Relaxed structures: PbSnSTe

In PbSnSTe, one Pb atom in 7 was replaced by Ga or Ag. All runs used one cell of 28 atoms, in which the atoms and the lattice relaxed.

PbSnSTe (R3m), relaxed in PBEsol (VASP):
{"group": "R3m", "cell": {"a": 4.306, "c": 21.213}, "sites": [["Pb", "3a", 0, 0, 0.5057], ["S", "3a", 0, 0, 0.257], ["Sn", "3a", 0, 0, 0.9882], ["Te", "3a", 0, 0, 0.7491]]}

Ga substituting for Pb in PbSnSTe (R3m), 1 in 7, relaxed in PBEsol (VASP):
{"group": "R3", "cell": {"a": 11.334, "c": 20.994}, "sites": [["Ga", "3a", 0, 0, 0.6281], ["Pb", "9b", 0.0532, 0.2429, 0.3002], ["Pb", "9b", 0.1437, 0.7176, 0.6344], ["S", "3a", 0, 0, 0.8909], ["S", "9b", 0.0479, 0.2332, 0.5586], ["S", "9b", 0.1429, 0.7152, 0.891], ["Sn", "3a", 0, 0, 0.1516], ["Sn", "9b", 0.043, 0.2385, 0.8196], ["Sn", "9b", 0.1339, 0.7037, 0.1493], ["Te", "3a", 0, 0, 0.3952], ["Te", "9b", 0.0488, 0.2395, 0.0633], ["Te", "9b", 0.1489, 0.7113, 0.395]]}

Ag substituting for Pb in PbSnSTe (R3m), 1 in 7, relaxed in PBEsol (VASP):
{"group": "R3", "cell": {"a": 11.32, "c": 20.897}, "sites": [["Ag", "3a", 0, 0, 0.2337], ["Pb", "9b", 0.0517, 0.8096, 0.8892], ["Pb", "9b", 0.1399, 0.4213, 0.2242], ["S", "3a", 0, 0, 0.9641], ["S", "9b", 0.0484, 0.8112, 0.6324], ["S", "9b", 0.153, 0.4382, 0.9642], ["Sn", "3a", 0, 0, 0.7048], ["Sn", "9b", 0.0344, 0.8018, 0.3732], ["Sn", "9b", 0.1415, 0.4292, 0.7054], ["Te", "3a", 0, 0, 0.4625], ["Te", "9b", 0.0454, 0.8188, 0.1296], ["Te", "9b", 0.1434, 0.4276, 0.4601]]}
